Relaxed structures: Ti2GeSi3

The amount of As in Ti2GeSi3 was varied, by putting it in place of one Si atom (next to 5 Si and 5 Ti) in cells of 36, 24 and 12 atoms. In each cell the atoms and the lattice relaxed.

Ti2GeSi3 (C2), relaxed in PBE (Quantum ESPRESSO):
{"group": "C2", "cell": {"a": 4.871, "b": 8.364, "c": 4.952, "beta": 119.39}, "sites": [["Ge", "2b", 0, 0.5845, 0.5], ["Si", "2a", 0, 0.1668, 0], ["Si", "2a", 0, 0.8372, 0], ["Si", "2b", 0, 0.9131, 0.5], ["Ti", "2a", 0, 0.4985, 0], ["Ti", "2b", 0, 0.2499, 0.5]]}

As substituting for Si (next to 5 Si and 5 Ti) in Ti2GeSi3 (C2), 5.56% As, relaxed in PBE (Quantum ESPRESSO):
36
Lattice="0 8.389 0 -7.328 -4.1945 -0.0013 -2.4413 -4.1945 8.6282" pbc="T T T"
Si -4.885 -1.464 -0.001
Ti -2.452 0.022 0.007
As -4.885 1.358 -0.001
Si -2.38 2.848 0.002
Ti -4.885 4.177 -0.001
Si -2.442 5.553 0.002
Ti -6.108 2.102 2.143
Si -6.101 -3.462 2.151
Ti -3.662 -2.091 2.158
Ge -6.109 -0.728 2.161
Ge -1.22 -0.713 2.169
Si -3.608 0.704 2.219
Ti -1.215 2.096 2.161
Ge -3.652 3.491 2.162
Si -1.213 4.926 2.157
Ti -7.32 -4.179 4.31
Si -4.888 -2.831 4.314
Si -7.324 -1.391 4.318
Si -2.442 -1.408 4.314
Ti -4.892 0.015 4.317
Si -7.324 1.364 4.313
Si -2.442 1.404 4.314
Si -4.888 2.804 4.308
Ti -2.442 4.21 4.314
Si -8.604 -3.49 6.408
Ti -8.55 -6.285 6.468
Ge -6.103 -4.923 6.465
Si -3.671 -3.463 6.471
Ti -6.104 -2.092 6.483
Ge -8.559 -0.703 6.465
Ge -3.664 -0.713 6.459
Si -6.111 0.733 6.476
Ti -3.669 2.096 6.467
Ti -9.76 -4.173 8.619
Si -2.442 -2.836 8.626
Si -2.504 2.848 8.626

As substituting for Si (next to 5 Si and 5 Ti) in Ti2GeSi3 (C2), 8.33% As, relaxed in PBE (Quantum ESPRESSO):
24
Lattice="4.8835 4.1951 4.3284 -4.8835 4.1951 -4.3284 -4.877 -4.1951 4.3211" pbc="T T T"
Si -3.66 4.926 -2.16
Ti -2.44 0.021 -0.002
Si -4.893 1.374 -0.028
Si 0.013 1.374 0.024
Si -2.44 2.802 -0.002
Si -2.44 5.55 -0.002
Si -0.061 7.048 0.001
Si -3.721 0.719 2.101
Ge -3.657 3.476 2.149
Ti 1.222 6.299 2.147
Ti -3.659 -2.097 2.165
Ge -6.1 -0.719 2.169
Ge -1.231 -0.722 2.166
Ti -6.099 2.098 2.153
Ti -1.218 2.104 2.177
Ge 1.234 3.473 2.159
Si -1.22 4.926 2.156
Si -2.437 -1.462 4.323
Ti -4.87 0.021 4.321
Ti -0.004 0.021 4.325
As -2.437 1.353 4.323
Si 0.064 2.853 4.323
Ti -2.437 4.18 4.323
Si -1.153 0.719 6.545

As substituting for Si (next to 5 Si and 5 Ti) in Ti2GeSi3 (C2), 16.7% As, relaxed in PBE (Quantum ESPRESSO):
12
Lattice="-4.8966 0 -0.014 0.0124 -4.2099 4.3286 0.0124 4.2099 4.3286" pbc="T T T"
Ti -3.667 -2.094 2.142
Si -3.728 0.721 2.1
Ge -1.232 -0.732 2.174
Ti -1.218 2.116 2.172
Si 0.012 -2.816 4.329
Si -2.436 -1.467 4.322
Ti 0.012 0.023 4.329
As -2.436 1.349 4.322
Si 0.012 2.922 4.329
Ti -2.436 4.198 4.322
Ge -3.64 -0.732 6.469
Si -1.143 0.721 6.543
